Relaxed structures: Mn4HgGaC2

In Mn4HgGaC2, the spins of the Mn atoms were started parallel, alternating in sign from one plane of Mn to the next, or absent. Indices refer to the conventional cell of the ordered crystal (P-6m2). The atoms, the lattice and the sizes of the moments relaxed in each state.

Mn4HgGaC2 (P-6m2), spins ferromagnetic, relaxed in PBEsol (GPAW):
{"group": "P-6m2", "cell": {"a": 2.916, "c": 12.532}, "sites": [["C", "2i", "2/3", "1/3", 0.2599], ["Ga", "1d", "1/3", "2/3", 0.5], ["Hg", "1a", 0, 0, 0], ["Mn", "2g", 0, 0, 0.342], ["Mn", "2h", "1/3", "2/3", 0.1822]]}

Mn4HgGaC2 (P-6m2), spins ferromagnetic, relaxed in r2SCAN (VASP) (doubtful):
{"group": "P-6m2", "cell": {"a": 2.95, "c": 12.915}, "sites": [["C", "2i", "2/3", "1/3", 0.2599], ["Ga", "1d", "1/3", "2/3", 0.5], ["Hg", "1a", 0, 0, 0], ["Mn", "2g", 0, 0, 0.3422], ["Mn", "2h", "1/3", "2/3", 0.1803]]}

Mn4HgGaC2 (started in P-6m2), spins alternating (11-20) planes, relaxed in PBEsol (GPAW):
{"group": "Pmm2", "cell": {"a": 2.922, "b": 12.43, "c": 5.092}, "sites": [["C", "2g", 0, 0.2601, 0.334], ["C", "2h", 0.5, 0.2601, 0.834], ["Ga", "1b", 0, 0.5, 0.6599], ["Ga", "1d", 0.5, 0.5, 0.1596], ["Hg", "1a", 0, 0, 0.003], ["Hg", "1c", 0.5, 0, 0.503], ["Mn", "2g", 0, 0.1844, 0.6719], ["Mn", "2g", 0, 0.3408, 0.996], ["Mn", "2h", 0.5, 0.1844, 0.1719], ["Mn", "2h", 0.5, 0.3409, 0.496]]}

Mn4HgGaC2 (started in P-6m2), spins alternating (11-20) planes, relaxed in r2SCAN (VASP):
{"group": "Pmm2", "cell": {"a": 2.98, "b": 12.906, "c": 5.17}, "sites": [["C", "2g", 0, 0.2614, 0.3363], ["C", "2h", 0.5, 0.2616, 0.8362], ["Ga", "1b", 0, 0.5, 0.6492], ["Ga", "1d", 0.5, 0.5, 0.1492], ["Hg", "1a", 0, 0, 0.0018], ["Hg", "1c", 0.5, 0, 0.5017], ["Mn", "2g", 0, 0.1801, 0.6765], ["Mn", "2g", 0, 0.3452, 0.9954], ["Mn", "2h", 0.5, 0.1802, 0.1761], ["Mn", "2h", 0.5, 0.3451, 0.4951]]}

Mn4HgGaC2 (P-6m2), no spin, relaxed in PBEsol (GPAW):
{"group": "P-6m2", "cell": {"a": 2.905, "c": 12.358}, "sites": [["C", "2i", "2/3", "1/3", 0.2595], ["Ga", "1d", "1/3", "2/3", 0.5], ["Hg", "1a", 0, 0, 0], ["Mn", "2g", 0, 0, 0.338], ["Mn", "2h", "1/3", "2/3", 0.1864]]}

Mn4HgGaC2 (P-6m2), no spin, relaxed in r2SCAN (VASP):
{"group": "P-6m2", "cell": {"a": 2.908, "c": 12.448}, "sites": [["C", "2i", "2/3", "1/3", 0.2597], ["Ga", "1d", "1/3", "2/3", 0.5], ["Hg", "1a", 0, 0, 0], ["Mn", "2g", 0, 0, 0.3384], ["Mn", "2h", "1/3", "2/3", 0.1875]]}
